FeCo2Ni (I-4m2)

The starting structure is that of Fe (Im-3m), with 1/2 of the Fe replaced by Co and 1/4 of the Fe replaced by Ni in one ordered arrangement.

Method
Structure relaxed by PBEsol in the program VASP. Relaxed separately: the machine-learned potential PET-OMat-S.

Computing times, on virtual CPUs of a shared server
Method | k-points | One run
PBEsol (VASP) | 12×12×12 | 80 s on 2 CPUs
PET-OMat-S | n/a | under 1 s on 1 CPU
One run is the wall time to compute the 4-atom cell from scratch, at fixed geometry with those k-points, plus any analysis of its bands, orbitals and charges, which differs between methods.

The density of states is a broadened average over interpolated bands, and can be 20% or more from the value at the Fermi level itself. The Fermi velocity is from interpolated bands, which at times puts it 10 to 20% too low. Bulk FeCo2Ni was computed with parallel spins. At its relaxed geometry under PBEsol, the lower of two antiparallel starts ends about 80 meV per magnetic atom higher, and no other order was tried.

Structure
The crystal is tetragonal (I-4m2). Its primitive cell in POSCAR format:
FeCo2Ni
1.0
-3.4895 0 0
0 3.4895 0
1.7448 -1.7448 -3.4694
Fe Co Ni
1 2 1
Direct
0.5 0.5 0
0 0 0
0.75 0.25 0.5
0.25 0.75 0.5

Properties
Property | PBEsol | PET-OMat-S
Formation energy (eV/atom) | −0.015 | −0.018
Spin moment per atom (μB) | 1.58 | n/a
Volume per atom (Å³) | 10.56 | 11.04
Bulk modulus (GPa) | n/a | 178
Density of states at E_F (states/eV per atom) | 0.85 | n/a
Mean Fermi velocity (10⁵ m/s) | 3.1 | n/a

It has no band gap in PBEsol.

Stability
At 0 K, PET-OMat-S finds no imaginary vibration in a supercell of 32 atoms.